Relaxed structures: HfZrCS

In HfZrCS, one S atom in 8 was replaced by Cl, Br or I. All runs used one cell of 32 atoms, in which the atoms and the lattice relaxed.

HfZrCS (P63mc), relaxed in PBEsol:
{"group": "P6_3mc", "cell": {"a": 3.365, "c": 12.036}, "sites": [["C", "2a", 0, 0, 0.4032], ["Hf", "2b", "1/3", "2/3", 0.0006], ["S", "2b", "1/3", "2/3", 0.6478], ["Zr", "2b", "1/3", "2/3", 0.2989]]}

HfZrCS (P63mc), relaxed in r2SCAN+SOC:
{"group": "P6_3mc", "cell": {"a": 3.401, "c": 12.114}, "sites": [["C", "2a", 0, 0, 0.0962], ["Hf", "2b", "1/3", "2/3", 0.0004], ["S", "2b", "1/3", "2/3", 0.3527], ["Zr", "2b", "1/3", "2/3", 0.7002]]}

HfZrCS (P63mc), relaxed in HSE06:
{"group": "P6_3mc", "cell": {"a": 3.389, "c": 12.096}, "sites": [["C", "2a", 0, 0, 0.4029], ["Hf", "2b", "1/3", "2/3", 0.9997], ["S", "2b", "1/3", "2/3", 0.6481], ["Zr", "2b", "1/3", "2/3", 0.2998]]}

Cl substituting for S in HfZrCS (P63mc), 1 in 8, relaxed in r2SCAN:
{"group": "P3m1", "cell": {"a": 6.806, "c": 12.16}, "sites": [["C", "1b", "1/3", "2/3", 0.4012], ["C", "1b", "1/3", "2/3", 0.906], ["C", "3d", 0.3331, 0.1665, 0.4036], ["C", "3d", 0.3335, 0.1667, 0.9042], ["Cl", "1a", 0, 0, 0.6475], ["Hf", "1a", 0, 0, 0.9995], ["Hf", "1c", "2/3", "1/3", 0.4989], ["Hf", "3d", 0.1701, 0.3403, 0.4959], ["Hf", "3d", 0.5002, 0.0005, 0.0006], ["S", "1c", "2/3", "1/3", 0.1474], ["S", "3d", 0.0015, 0.5008, 0.6472], ["S", "3d", 0.1664, 0.3328, 0.1475], ["Zr", "1a", 0, 0, 0.3002], ["Zr", "1c", "2/3", "1/3", 0.8005], ["Zr", "3d", 0.1698, 0.3397, 0.8032], ["Zr", "3d", 0.5003, 0.0006, 0.2988]]}

Cl substituting for S in HfZrCS (P63mc), 1 in 8, relaxed in PBEsol:
{"group": "P3m1", "cell": {"a": 6.73, "c": 12.072}, "sites": [["C", "1b", "1/3", "2/3", 0.401], ["C", "1b", "1/3", "2/3", 0.9051], ["C", "3d", 0.3333, 0.1666, 0.403], ["C", "3d", 0.3336, 0.1668, 0.9037], ["Cl", "1a", 0, 0, 0.6478], ["Hf", "1a", 0, 0, 0.0006], ["Hf", "1c", "2/3", "1/3", 0.5001], ["Hf", "3d", 0.1696, 0.3393, 0.4974], ["Hf", "3d", 0.5002, 0.0005, 0.0014], ["S", "1c", "2/3", "1/3", 0.1478], ["S", "3d", 0.0016, 0.5008, 0.6477], ["S", "3d", 0.1664, 0.3328, 0.1479], ["Zr", "1a", 0, 0, 0.2992], ["Zr", "1c", "2/3", "1/3", 0.7994], ["Zr", "3d", 0.1693, 0.3386, 0.8018], ["Zr", "3d", 0.5003, 0.0006, 0.2981]]}

Cl substituting for S in HfZrCS (P63mc), 1 in 8, relaxed in r2SCAN+SOC:
{"group": "P3m1", "cell": {"a": 6.803, "c": 12.157}, "sites": [["C", "1b", "1/3", "2/3", 0.4012], ["C", "1b", "1/3", "2/3", 0.9061], ["C", "3d", 0.3331, 0.1665, 0.4037], ["C", "3d", 0.3335, 0.1668, 0.9044], ["Cl", "1a", 0, 0, 0.6475], ["Hf", "1a", 0, 0, 0.9995], ["Hf", "1c", "2/3", "1/3", 0.4989], ["Hf", "3d", 0.1702, 0.3403, 0.4959], ["Hf", "3d", 0.5002, 0.0005, 0.0006], ["S", "1c", "2/3", "1/3", 0.1473], ["S", "3d", 0.0016, 0.5008, 0.6471], ["S", "3d", 0.1664, 0.3328, 0.1474], ["Zr", "1a", 0, 0, 0.3001], ["Zr", "1c", "2/3", "1/3", 0.8004], ["Zr", "3d", 0.1698, 0.3396, 0.8032], ["Zr", "3d", 0.5003, 0.0007, 0.2988]]}

Cl substituting for S in HfZrCS (P63mc), 1 in 8, relaxed in HSE06:
{"group": "P3m1", "cell": {"a": 6.777, "c": 12.141}, "sites": [["C", "1b", "1/3", "2/3", 0.4004], ["C", "1b", "1/3", "2/3", 0.9053], ["C", "3d", 0.3332, 0.1666, 0.4027], ["C", "3d", 0.3335, 0.1668, 0.9035], ["Cl", "1a", 0, 0, 0.648], ["Hf", "1a", 0, 0, 0.9996], ["Hf", "1c", "2/3", "1/3", 0.499], ["Hf", "3d", 0.17, 0.3399, 0.496], ["Hf", "3d", 0.5002, 0.0004, 0.0007], ["S", "1c", "2/3", "1/3", 0.148], ["S", "3d", 0.0016, 0.5008, 0.6479], ["S", "3d", 0.1664, 0.3328, 0.1481], ["Zr", "1a", 0, 0, 0.3001], ["Zr", "1c", "2/3", "1/3", 0.8005], ["Zr", "3d", 0.1698, 0.3395, 0.8032], ["Zr", "3d", 0.5003, 0.0006, 0.2989]]}

Br substituting for S in HfZrCS (P63mc), 1 in 8, relaxed in r2SCAN:
{"group": "P3m1", "cell": {"a": 6.821, "c": 12.204}, "sites": [["Br", "1a", 0, 0, 0.648], ["C", "1b", "1/3", "2/3", 0.3988], ["C", "1b", "1/3", "2/3", 0.9085], ["C", "3d", 0.3334, 0.1667, 0.4025], ["C", "3d", 0.3338, 0.1669, 0.9052], ["Hf", "1a", 0, 0, 0.9999], ["Hf", "1c", "2/3", "1/3", 0.4983], ["Hf", "3d", 0.1715, 0.343, 0.4938], ["Hf", "3d", 0.5005, 0.0011, 0.0013], ["S", "1c", "2/3", "1/3", 0.1474], ["S", "3d", 0.0022, 0.5011, 0.647], ["S", "3d", 0.1663, 0.3326, 0.1475], ["Zr", "1a", 0, 0, 0.2998], ["Zr", "1c", "2/3", "1/3", 0.8011], ["Zr", "3d", 0.1713, 0.3427, 0.8053], ["Zr", "3d", 0.5006, 0.0012, 0.2981]]}

Br substituting for S in HfZrCS (P63mc), 1 in 8, relaxed in PBEsol:
{"group": "P3m1", "cell": {"a": 6.744, "c": 12.118}, "sites": [["Br", "1a", 0, 0, 0.6483], ["C", "1b", "1/3", "2/3", 0.3984], ["C", "1b", "1/3", "2/3", 0.9077], ["C", "3d", 0.3336, 0.1668, 0.402], ["C", "3d", 0.3339, 0.167, 0.9047], ["Hf", "1a", 0, 0, 0.001], ["Hf", "1c", "2/3", "1/3", 0.4996], ["Hf", "3d", 0.1711, 0.3422, 0.4952], ["Hf", "3d", 0.5006, 0.0012, 0.0023], ["S", "1c", "2/3", "1/3", 0.1479], ["S", "3d", 0.0024, 0.5012, 0.6475], ["S", "3d", 0.1663, 0.3326, 0.1479], ["Zr", "1a", 0, 0, 0.2987], ["Zr", "1c", "2/3", "1/3", 0.7999], ["Zr", "3d", 0.1709, 0.3417, 0.804], ["Zr", "3d", 0.5007, 0.0013, 0.2972]]}

Br substituting for S in HfZrCS (P63mc), 1 in 8, relaxed in r2SCAN+SOC:
{"group": "P3m1", "cell": {"a": 6.818, "c": 12.202}, "sites": [["Br", "1a", 0, 0, 0.648], ["C", "1b", "1/3", "2/3", 0.3989], ["C", "1b", "1/3", "2/3", 0.9085], ["C", "3d", 0.3334, 0.1667, 0.4026], ["C", "3d", 0.3338, 0.1669, 0.9054], ["Hf", "1a", 0, 0, 0.9999], ["Hf", "1c", "2/3", "1/3", 0.4983], ["Hf", "3d", 0.1715, 0.343, 0.4938], ["Hf", "3d", 0.5005, 0.0011, 0.0013], ["S", "1c", "2/3", "1/3", 0.1473], ["S", "3d", 0.0022, 0.5011, 0.6469], ["S", "3d", 0.1663, 0.3326, 0.1474], ["Zr", "1a", 0, 0, 0.2998], ["Zr", "1c", "2/3", "1/3", 0.8011], ["Zr", "3d", 0.1713, 0.3426, 0.8053], ["Zr", "3d", 0.5006, 0.0012, 0.2981]]}

Br substituting for S in HfZrCS (P63mc), 1 in 8, relaxed in HSE06:
{"group": "P3m1", "cell": {"a": 6.791, "c": 12.183}, "sites": [["Br", "1a", 0, 0, 0.6486], ["C", "1b", "1/3", "2/3", 0.3981], ["C", "1b", "1/3", "2/3", 0.9077], ["C", "3d", 0.3336, 0.1668, 0.4016], ["C", "3d", 0.3339, 0.1669, 0.9045], ["Hf", "1a", 0, 0, 0.9999], ["Hf", "1c", "2/3", "1/3", 0.4985], ["Hf", "3d", 0.1712, 0.3424, 0.4941], ["Hf", "3d", 0.5005, 0.001, 0.0014], ["S", "1c", "2/3", "1/3", 0.1481], ["S", "3d", 0.0023, 0.5011, 0.6477], ["S", "3d", 0.1663, 0.3325, 0.1481], ["Zr", "1a", 0, 0, 0.2998], ["Zr", "1c", "2/3", "1/3", 0.8011], ["Zr", "3d", 0.1712, 0.3423, 0.8052], ["Zr", "3d", 0.5006, 0.0011, 0.2982]]}

I substituting for S in HfZrCS (P63mc), 1 in 8, relaxed in r2SCAN:
{"group": "P3m1", "cell": {"a": 6.847, "c": 12.277}, "sites": [["C", "1b", "1/3", "2/3", 0.3949], ["C", "1b", "1/3", "2/3", 0.9125], ["C", "3d", 0.3341, 0.1671, 0.4006], ["C", "3d", 0.3343, 0.1671, 0.907], ["Hf", "1a", 0, 0, 0.0004], ["Hf", "1c", "2/3", "1/3", 0.4973], ["Hf", "3d", 0.1734, 0.3467, 0.4906], ["Hf", "3d", 0.501, 0.0021, 0.0025], ["I", "1a", 0, 0, 0.6487], ["S", "1c", "2/3", "1/3", 0.1475], ["S", "3d", 0.0031, 0.5015, 0.6466], ["S", "3d", 0.1661, 0.3321, 0.1476], ["Zr", "1a", 0, 0, 0.2992], ["Zr", "1c", "2/3", "1/3", 0.8021], ["Zr", "3d", 0.1735, 0.347, 0.8085], ["Zr", "3d", 0.501, 0.0021, 0.297]]}

I substituting for S in HfZrCS (P63mc), 1 in 8, relaxed in PBEsol:
{"group": "P3m1", "cell": {"a": 6.768, "c": 12.194}, "sites": [["C", "1b", "1/3", "2/3", 0.3942], ["C", "1b", "1/3", "2/3", 0.912], ["C", "3d", 0.3342, 0.1671, 0.4002], ["C", "3d", 0.3344, 0.1672, 0.9064], ["Hf", "1a", 0, 0, 0.0016], ["Hf", "1c", "2/3", "1/3", 0.4986], ["Hf", "3d", 0.1732, 0.3465, 0.4918], ["Hf", "3d", 0.5012, 0.0023, 0.0036], ["I", "1a", 0, 0, 0.6488], ["S", "1c", "2/3", "1/3", 0.1479], ["S", "3d", 0.0034, 0.5017, 0.6472], ["S", "3d", 0.166, 0.3321, 0.148], ["Zr", "1a", 0, 0, 0.2981], ["Zr", "1c", "2/3", "1/3", 0.8009], ["Zr", "3d", 0.1732, 0.3465, 0.8075], ["Zr", "3d", 0.5012, 0.0023, 0.296]]}

I substituting for S in HfZrCS (P63mc), 1 in 8, relaxed in r2SCAN+SOC:
{"group": "P3m1", "cell": {"a": 6.844, "c": 12.275}, "sites": [["C", "1b", "1/3", "2/3", 0.395], ["C", "1b", "1/3", "2/3", 0.9126], ["C", "3d", 0.3341, 0.167, 0.4006], ["C", "3d", 0.3343, 0.1671, 0.9072], ["Hf", "1a", 0, 0, 0.0005], ["Hf", "1c", "2/3", "1/3", 0.4973], ["Hf", "3d", 0.1734, 0.3467, 0.4906], ["Hf", "3d", 0.501, 0.0021, 0.0025], ["I", "1a", 0, 0, 0.6485], ["S", "1c", "2/3", "1/3", 0.1474], ["S", "3d", 0.0031, 0.5015, 0.6465], ["S", "3d", 0.1661, 0.3321, 0.1475], ["Zr", "1a", 0, 0, 0.2992], ["Zr", "1c", "2/3", "1/3", 0.8021], ["Zr", "3d", 0.1735, 0.347, 0.8085], ["Zr", "3d", 0.501, 0.0021, 0.297]]}

I substituting for S in HfZrCS (P63mc), 1 in 8, relaxed in HSE06:
{"group": "P3m1", "cell": {"a": 6.816, "c": 12.256}, "sites": [["C", "1b", "1/3", "2/3", 0.3943], ["C", "1b", "1/3", "2/3", 0.9116], ["C", "3d", 0.3342, 0.1671, 0.3998], ["C", "3d", 0.3345, 0.1672, 0.9063], ["Hf", "1a", 0, 0, 0.0004], ["Hf", "1c", "2/3", "1/3", 0.4975], ["Hf", "3d", 0.1731, 0.3462, 0.4909], ["Hf", "3d", 0.5009, 0.0019, 0.0026], ["I", "1a", 0, 0, 0.6491], ["S", "1c", "2/3", "1/3", 0.1482], ["S", "3d", 0.0032, 0.5016, 0.6473], ["S", "3d", 0.166, 0.3321, 0.1482], ["Zr", "1a", 0, 0, 0.2992], ["Zr", "1c", "2/3", "1/3", 0.8022], ["Zr", "3d", 0.1733, 0.3466, 0.8084], ["Zr", "3d", 0.501, 0.002, 0.2971]]}
